Relaxed structures: FeSbTe

In FeSbTe, every Sb atom was replaced by P or Bi. Each began in the structure of FeSbTe, and the atoms and the lattice relaxed within its symmetry.

FePTe (P21/c), relaxed in HSE06 (VASP):
{"group": "P2_1/c", "cell": {"a": 5.99, "b": 5.932, "c": 5.982, "beta": 113.66}, "sites": [["Fe", "4e", 0.2943, 0.5159, 0.7963], ["P", "4e", 0.3592, 0.6429, 0.1645], ["Te", "4e", 0.1585, 0.123, 0.8603]]}

FeBiTe (P21/c), relaxed in PBEsol (GPAW):
{"group": "P2_1/c", "cell": {"a": 6.597, "b": 6.405, "c": 6.607, "beta": 115.29}, "sites": [["Bi", "4e", 0.3615, 0.6474, 0.1223], ["Fe", "4e", 0.2124, 0.0079, 0.2052], ["Te", "4e", 0.1471, 0.1427, 0.8315]]}

FeBiTe (P21/c), relaxed in r2SCAN (VASP):
{"group": "P2_1/c", "cell": {"a": 6.655, "b": 6.486, "c": 6.657, "beta": 114.78}, "sites": [["Bi", "4e", 0.3615, 0.6467, 0.1229], ["Fe", "4e", 0.2129, 0.009, 0.207], ["Te", "4e", 0.1471, 0.1401, 0.8325]]}

FeBiTe (P21/c), held on the lattice of FeSbTe, relaxed in HSE06 (VASP):
{"group": "P2_1/c", "cell": {"a": 6.432, "b": 6.347, "c": 6.455, "beta": 115.07}, "sites": [["Bi", "4e", 0.3595, 0.647, 0.1232], ["Fe", "4e", 0.2133, 0.0084, 0.2053], ["Te", "4e", 0.1485, 0.1392, 0.8287]]}

FeBiTe (P21/c), held on the lattice of FeSbTe, relaxed in PBEsol (GPAW):
{"group": "P2_1/c", "cell": {"a": 6.429, "b": 6.279, "c": 6.459, "beta": 114.89}, "sites": [["Bi", "4e", 0.3608, 0.6482, 0.1214], ["Fe", "4e", 0.2136, 0.007, 0.2046], ["Te", "4e", 0.1481, 0.1435, 0.8297]]}

FeBiTe (P21/c), held on the lattice of FeSbTe, relaxed in r2SCAN (VASP):
{"group": "P2_1/c", "cell": {"a": 6.484, "b": 6.35, "c": 6.51, "beta": 114.38}, "sites": [["Bi", "4e", 0.3608, 0.6478, 0.1218], ["Fe", "4e", 0.2139, 0.0082, 0.2061], ["Te", "4e", 0.148, 0.1414, 0.8308]]}
